Relaxed structures: Sr3VN3

In Sr3VN3, every Sr atom was replaced by Ca, Ba or Pb. Each began in the structure of Sr3VN3, and the atoms and the lattice relaxed within its symmetry.

Sr3VN3 (Cmcm), relaxed in PBEsol (Quantum ESPRESSO):
{"group": "Cmcm", "cell": {"a": 8.813, "b": 10.793, "c": 5.362}, "sites": [["N", "4c", 0, 0.1313, 0.25], ["N", "8g", 0.1844, 0.3711, 0.25], ["Sr", "4c", 0, 0.1096, 0.75], ["Sr", "8g", 0.2073, 0.3841, 0.75], ["V", "4c", 0, 0.2992, 0.25]]}

Ca3VN3 (Cmcm), relaxed in r2SCAN (VASP):
{"group": "Cmcm", "cell": {"a": 8.51, "b": 10.348, "c": 5.064}, "sites": [["Ca", "4c", 0, 0.1084, 0.75], ["Ca", "8g", 0.2137, 0.3846, 0.75], ["N", "4c", 0, 0.1273, 0.25], ["N", "8g", 0.193, 0.3758, 0.25], ["V", "4c", 0, 0.3028, 0.25]]}

Ba3VN3 (Cmcm), relaxed in PBEsol (Quantum ESPRESSO):
{"group": "Cmcm", "cell": {"a": 9.122, "b": 11.289, "c": 5.726}, "sites": [["Ba", "4c", 0, 0.1105, 0.75], ["Ba", "8g", 0.2005, 0.384, 0.75], ["N", "4c", 0, 0.1346, 0.25], ["N", "8g", 0.1765, 0.3647, 0.25], ["V", "4c", 0, 0.2948, 0.25]]}

Pb3VN3 (Cmcm), unstable to distortion according to a learned potential, relaxed in r2SCAN (VASP):
{"group": "Cmcm", "cell": {"a": 8.674, "b": 11.411, "c": 5.391}, "sites": [["N", "4c", 0, 0.1689, 0.25], ["N", "8g", 0.1822, 0.3995, 0.25], ["Pb", "4c", 0, 0.139, 0.75], ["Pb", "8g", 0.2141, 0.3907, 0.75], ["V", "4c", 0, 0.3253, 0.25]]}

Pb3VN3 (Cmcm), unstable to distortion according to a learned potential, relaxed in PBEsol (Quantum ESPRESSO):
{"group": "Cmcm", "cell": {"a": 8.649, "b": 11.182, "c": 5.33}, "sites": [["N", "4c", 0, 0.1653, 0.25], ["N", "8g", 0.1829, 0.3989, 0.25], ["Pb", "4c", 0, 0.1332, 0.75], ["Pb", "8g", 0.2124, 0.3874, 0.75], ["V", "4c", 0, 0.3245, 0.25]]}

Ba3VN3 (Cmcm), held on the lattice of Sr3VN3, relaxed in r2SCAN (VASP):
{"group": "Cmcm", "cell": {"a": 8.901, "b": 10.885, "c": 5.422}, "sites": [["Ba", "4c", 0, 0.1122, 0.75], ["Ba", "8g", 0.1971, 0.3854, 0.75], ["N", "4c", 0, 0.1308, 0.25], ["N", "8g", 0.1805, 0.3649, 0.25], ["V", "4c", 0, 0.2947, 0.25]]}

Ba3VN3 (Cmcm), held on the lattice of Sr3VN3, relaxed in PBEsol (Quantum ESPRESSO):
{"group": "Cmcm", "cell": {"a": 8.814, "b": 10.794, "c": 5.362}, "sites": [["Ba", "4c", 0, 0.1118, 0.75], ["Ba", "8g", 0.1953, 0.385, 0.75], ["N", "4c", 0, 0.1312, 0.25], ["N", "8g", 0.1817, 0.3643, 0.25], ["V", "4c", 0, 0.2947, 0.25]]}
